Relaxed structures: InN

The amount of Mg in InN was varied, by putting it in place of one In atom in cells of 32, 16 and 8 atoms. In each cell the atoms and the lattice relaxed.

InN (Fm-3m), relaxed in LDA (GPAW):
{"group": "Fm-3m", "cell": {"a": 4.599}, "sites": [["In", "4a", 0, 0, 0], ["N", "4b", 0, 0, 0.5]]}

InN (Fm-3m), relaxed in TM (VASP):
{"group": "Fm-3m", "cell": {"a": 4.654}, "sites": [["In", "4a", 0, 0, 0], ["N", "4b", 0, 0, 0.5]]}

Mg substituting for In in InN (Fm-3m), 6.25% Mg, relaxed in r2SCAN (VASP):
{"group": "Im-3m", "cell": {"a": 9.292}, "sites": [["In", "6b", 0, 0, 0.5], ["In", "24h", 0, 0.2482, 0.2482], ["Mg", "2a", 0, 0, 0], ["N", "8c", 0.25, 0.25, 0.25], ["N", "12d", 0, 0.25, 0.5], ["N", "12e", 0, 0, 0.2501]]}

Mg substituting for In in InN (Fm-3m), 6.25% Mg, relaxed in PBEsol (Quantum ESPRESSO):
{"group": "Im-3m", "cell": {"a": 9.275}, "sites": [["In", "6b", 0, 0, 0.5], ["In", "24h", 0, 0.2483, 0.2483], ["Mg", "2a", 0, 0, 0], ["N", "8c", 0.25, 0.25, 0.25], ["N", "12d", 0, 0.25, 0.5], ["N", "12e", 0, 0, 0.2505]]}

Mg substituting for In in InN (Fm-3m), 12.5% Mg, relaxed in r2SCAN (VASP):
{"group": "Fm-3m", "cell": {"a": 9.256}, "sites": [["In", "4b", 0, 0, 0.5], ["In", "24d", 0, 0.25, 0.25], ["Mg", "4a", 0, 0, 0], ["N", "8c", 0.25, 0.25, 0.25], ["N", "24e", 0, 0, 0.2489]]}

Mg substituting for In in InN (Fm-3m), 12.5% Mg, relaxed in PBEsol (Quantum ESPRESSO):
{"group": "Fm-3m", "cell": {"a": 9.24}, "sites": [["In", "4b", 0, 0, 0.5], ["In", "24d", 0, 0.25, 0.25], ["Mg", "4a", 0, 0, 0], ["N", "8c", 0.25, 0.25, 0.25], ["N", "24e", 0, 0, 0.249]]}

Mg substituting for In in InN (Fm-3m), 12.5% Mg, relaxed in TM (VASP):
{"group": "Fm-3m", "cell": {"a": 9.248}, "sites": [["In", "4b", 0, 0, 0.5], ["In", "24d", 0, 0.25, 0.25], ["Mg", "4a", 0, 0, 0], ["N", "8c", 0.25, 0.25, 0.25], ["N", "24e", 0, 0, 0.2478]]}

Mg substituting for In in InN (Fm-3m), 25% Mg, relaxed in r2SCAN (VASP):
{"group": "Pm-3m", "cell": {"a": 4.59}, "sites": [["In", "3c", 0, 0.5, 0.5], ["Mg", "1a", 0, 0, 0], ["N", "1b", 0.5, 0.5, 0.5], ["N", "3d", 0, 0, 0.5]]}

Mg substituting for In in InN (Fm-3m), 25% Mg, relaxed in PBEsol (Quantum ESPRESSO):
{"group": "Pm-3m", "cell": {"a": 4.584}, "sites": [["In", "3c", 0, 0.5, 0.5], ["Mg", "1a", 0, 0, 0], ["N", "1b", 0.5, 0.5, 0.5], ["N", "3d", 0, 0, 0.5]]}

Mg substituting for In in InN (Fm-3m), 25% Mg, relaxed in LDA (GPAW):
{"group": "Pm-3m", "cell": {"a": 4.527}, "sites": [["In", "3c", 0, 0.5, 0.5], ["Mg", "1a", 0, 0, 0], ["N", "1b", 0.5, 0.5, 0.5], ["N", "3d", 0, 0, 0.5]]}

Mg substituting for In in InN (Fm-3m), 25% Mg, relaxed in TM (VASP):
{"group": "Pm-3m", "cell": {"a": 4.589}, "sites": [["In", "3c", 0, 0.5, 0.5], ["Mg", "1a", 0, 0, 0], ["N", "1b", 0.5, 0.5, 0.5], ["N", "3d", 0, 0, 0.5]]}
